Tetragonal SrPd2SiAs from first principles

SrPd2SiAs was derived from SrPd2GeP (I4mm) by replacing Ge by Si, then replacing P by As.

How was it computed?
Our DFT code relaxed the cell in r2SCAN, with our DFT code's soft PAW datasets, plane waves to 500 eV, Gaussian smearing of 0.1 eV. A copy was also relaxed with the hybrid HSE06 (our DFT code) and PBEsol (our DFT code).

Computing times, on virtual CPUs of a shared AMD EPYC server
Method | k-points | One run
r2SCAN (our DFT code) | 9×9×9 | 65 s on 1 CPU
r2SCAN (VASP) | 9×9×9 | not given
PBEsol (our DFT code) | 9×9×9 | 32 s on 1 CPU
r2SCAN+SOC (our DFT code) | 9×9×9 | 1.9 min on 1 CPU
MS1 (VASP) | 9×9×9 | not given
HSE06 (our DFT code) | 7×7×7 | 64 s on 4 CPUs
HSE12 (our DFT code) | 7×7×7 | 52 s on 4 CPUs
RPA@r2SCAN (VASP) | n/a | not given
PBEsol+DMFT (w2dynamics) | 10×10×10 | not given
One run is the wall time to compute the 5-atom cell from scratch, at fixed geometry with those k-points, plus any analysis of its bands, orbitals and charges, which differs between methods. The RPA's time for a cell covers about twenty starts of its program, on the primitive cell and several k-meshes, which count as one run. DMFT's k-points and times are for primitive cells, which can have fewer atoms, and one run covers its bands and all the iterations of its loop.

HSE06 tends to make a metal's bands too wide and its moments too large, so a GGA is often nearer to measurement. The density of states is a broadened average over interpolated bands, and can be 20% or more from the value at the Fermi level itself.

What does the calculation predict?
Property | r2SCAN | HSE06 | PBEsol
Formation energy (eV/atom) | −0.848 | −0.900 | −0.829
Volume per atom (Å³) | 19.01 | 18.92 | 18.54
Bulk modulus (GPa) | n/a | 100 | 102
Density of states at E_F (states/eV per atom) | 0.43 | 0.34 | 0.47
Shear modulus (GPa) | n/a | 47 | 44
Debye temperature from elasticity (K) | n/a | 323 | 311

It has no band gap in r2SCAN. It has none in HSE06 or HSE12 either. The machine-learned potential SevenNet-0 disagrees on the shear modulus, giving 27 GPa. Dynamical mean-field theory (PBEsol+DMFT in w2dynamics; U = 5.1 eV and J = 0.7 eV on Pd d; a static U of 2 eV on As p) describes the paramagnet at 600 K. Such results depend on U and J, and some true Mott insulators stay metals. The paramagnet is a Fermi liquid. It has a mass enhancement of 1.0 and no large unscreened d moment.

What is known of its stability?
At 0 K, r2SCAN finds no imaginary vibration at the zone centre. The RPA's numerical error is about 5 meV per atom in a crystal with a clear gap and 15 in one without, or at times three times that, so it doesn't resolve smaller differences. In RPA@r2SCAN (VASP), at the r2SCAN geometry, this crystal's formation energy from the elements is −0.792 eV/atom.

Where are the atoms?
data_SrPd2SiAs
_symmetry_space_group_name_H-M 'I4mm'
_symmetry_Int_Tables_number 107
_cell_length_a 4.323
_cell_length_b 4.323
_cell_length_c 10.169
_cell_angle_alpha 90
_cell_angle_beta 90
_cell_angle_gamma 90
loop_
_atom_site_label
_atom_site_fract_x
_atom_site_fract_y
_atom_site_fract_z
As1 0 0 0.3897
Si1 0 0 0.6313
Sr1 0 0 0.999
Pd1 0 0.5 0.2446